Relaxed structures: Al2PSb

Hydrostatic pressure was applied to Al2PSb. The atoms and the lattice relaxed at each pressure.

Al2PSb (P3m1), relaxed in r2SCAN+D4 (VASP):
{"group": "P3m1", "cell": {"a": 4.086, "c": 6.769}, "sites": [["Al", "1a", 0, 0, 0.5262], ["Al", "1c", "2/3", "1/3", 0.977], ["P", "1a", 0, 0, 0.8768], ["Sb", "1c", "2/3", "1/3", 0.3699]]}

Al2PSb (P3m1), at 0.5 GPa, relaxed in PBEsol (VASP):
{"group": "P3m1", "cell": {"a": 4.084, "c": 6.757}, "sites": [["Al", "1a", 0, 0, 0.5264], ["Al", "1c", "2/3", "1/3", 0.9763], ["P", "1a", 0, 0, 0.8778], ["Sb", "1c", "2/3", "1/3", 0.3695]]}

Al2PSb (P3m1), at 0.5 GPa, relaxed in r2SCAN+D4 (VASP):
{"group": "P3m1", "cell": {"a": 4.076, "c": 6.754}, "sites": [["Al", "1a", 0, 0, 0.5264], ["Al", "1c", "2/3", "1/3", 0.9769], ["P", "1a", 0, 0, 0.877], ["Sb", "1c", "2/3", "1/3", 0.3697]]}

Al2PSb (P3m1), at 1 GPa, relaxed in PBEsol (VASP):
{"group": "P3m1", "cell": {"a": 4.074, "c": 6.742}, "sites": [["Al", "1a", 0, 0, 0.5266], ["Al", "1c", "2/3", "1/3", 0.9762], ["P", "1a", 0, 0, 0.878], ["Sb", "1c", "2/3", "1/3", 0.3692]]}

Al2PSb (P3m1), at 1 GPa, relaxed in r2SCAN+D4 (VASP):
{"group": "P3m1", "cell": {"a": 4.067, "c": 6.74}, "sites": [["Al", "1a", 0, 0, 0.5266], ["Al", "1c", "2/3", "1/3", 0.9768], ["P", "1a", 0, 0, 0.8772], ["Sb", "1c", "2/3", "1/3", 0.3695]]}

Al2PSb (P3m1), at 2 GPa, relaxed in PBEsol (VASP):
{"group": "P3m1", "cell": {"a": 4.054, "c": 6.713}, "sites": [["Al", "1a", 0, 0, 0.527], ["Al", "1c", "2/3", "1/3", 0.9759], ["P", "1a", 0, 0, 0.8784], ["Sb", "1c", "2/3", "1/3", 0.3687]]}

Al2PSb (P3m1), at 2 GPa, relaxed in PBE (GPAW):
{"group": "P3m1", "cell": {"a": 4.085, "c": 6.761}, "sites": [["Al", "1a", 0, 0, 0.5261], ["Al", "1c", "2/3", "1/3", 0.9768], ["P", "1a", 0, 0, 0.8776], ["Sb", "1c", "2/3", "1/3", 0.3695]]}

Al2PSb (P3m1), at 2 GPa, relaxed in r2SCAN+D4 (VASP):
{"group": "P3m1", "cell": {"a": 4.048, "c": 6.713}, "sites": [["Al", "1a", 0, 0, 0.5269], ["Al", "1c", "2/3", "1/3", 0.9766], ["P", "1a", 0, 0, 0.8775], ["Sb", "1c", "2/3", "1/3", 0.369]]}
